Hexagonal La8Se from first principles

The starting structure is that of Lu8Te (P-62m), with Te replaced by Se and Lu replaced by La.

VASP relaxed the cell in PBEsol, with PBE PAW potentials (Se, La), a 450 eV cutoff, Gaussian smearing of 0.1 eV. A copy was also relaxed with the machine-learned potential PET-OMAD-S.

Computing times, on virtual CPUs of a shared server
Method | k-points | One run
PBEsol (VASP) | 4×4×9 | 4.8 min on 2 CPUs
PET-OMAD-S | n/a | under 1 s on 1 CPU
One run is the wall time to compute the 9-atom cell from scratch, at fixed geometry with those k-points, plus any analysis of its bands, orbitals and charges, which differs between methods.

The density of states is a broadened average over interpolated bands, and can be 20% or more from the value at the Fermi level itself.

The crystal is hexagonal (P-62m). Its primitive cell in extended XYZ format, in Å:
9
Lattice="9.4593 0 0 -4.7297 8.192 0 0 0 3.7741" pbc="T T T"
Se 0 0 1.887
La 3.522 6.101 0
La -1.207 2.091 0
La 5.983 0 1.887
La 1.738 3.011 1.887
La -2.991 5.181 1.887
La 0 5.461 0
La 4.73 2.731 0
La 2.414 0 0

Property | Method and value
Formation energy (eV/atom) | PBEsol gives −0.367, PET-OMAD-S gives −0.462
Volume per atom (Å³) | PBEsol gives 32.50, PET-OMAD-S gives 32.47
Density of states at E_F (states/eV per atom) | PBEsol gives 1.42

It has no band gap in PBEsol, and the states at the Fermi level are mainly La d.

At 0 K, PET-OMAD-S finds almost no stiffness against one strain.